Computed properties of GeBiSb3S7 (P3m1)

GeBiSb3S7 was derived from GeBiSb3Te7 (P3m1; itself made from GeSb4Te7 by substitution) by replacing Te by S.

Our DFT code relaxed the cell in rVV10, with our DFT code's soft PAW datasets, plane waves to 420 eV, Gaussian smearing of 0.02 eV. That geometry also served for the hybrid HSE06@PBE (GPAW) and r2SCAN (our DFT code).

Computing times, on virtual CPUs of a shared Intel Xeon (Granite Rapids) server
Method | k-points | One run
rVV10 (our DFT code) | 8×8×1 | 84 s on 1 CPU
r2SCAN (our DFT code) | 8×8×1 | 44 s on 1 CPU
HSE06@PBE (GPAW) | 4×4×1 | not given
One run is the wall time to compute the 12-atom cell from scratch, at fixed geometry with those k-points, plus any analysis of its bands, orbitals and charges, which differs between methods.

The HSE06@PBE k-mesh misses a band edge, which was reached by a step of 0.15 eV along the rVV10 bands. Spin-orbit coupling is left out of the properties listed below, though the crystal holds Bi. The formation energy's elemental references include the S8 molecule. The geometry comes from the rVV10 functional, which tends to make lattice constants too large, by up to about 3%.

data_GeBiSb3S7
_symmetry_space_group_name_H-M 'P3m1'
_symmetry_Int_Tables_number 156
_cell_length_a 3.983
_cell_length_b 3.983
_cell_length_c 21.669
_cell_angle_alpha 90
_cell_angle_beta 90
_cell_angle_gamma 120
loop_
_atom_site_label
_atom_site_fract_x
_atom_site_fract_y
_atom_site_fract_z
Ge1 0 0 0.5006
Sb1 0.6667 0.3333 0.9118
Sb2 0.3333 0.6667 0.3432
Sb3 0.6667 0.3333 0.658
S1 0.3333 0.6667 0.8458
S2 0.6667 0.3333 0.1556
S3 0 0 0.7239
S4 0.6667 0.3333 0.429
S5 0.3333 0.6667 0.5724
S6 0 0 0.9967
S7 0 0 0.2774
Bi1 0.3333 0.6667 0.0857

Property | rVV10 | HSE06@PBE | r2SCAN
Band gap (eV) | 0.43 | 0.86 | 0.63
Formation energy (eV/atom) | −0.391 | n/a | n/a
Volume per atom (Å³) | 24.81 | n/a | n/a
Harmonic-mean electron mass (m_e) | 0.211 | n/a | 0.229

In rVV10 the gap is direct; the valence edge is mainly S p; the conduction edge is mainly Sb p and S s.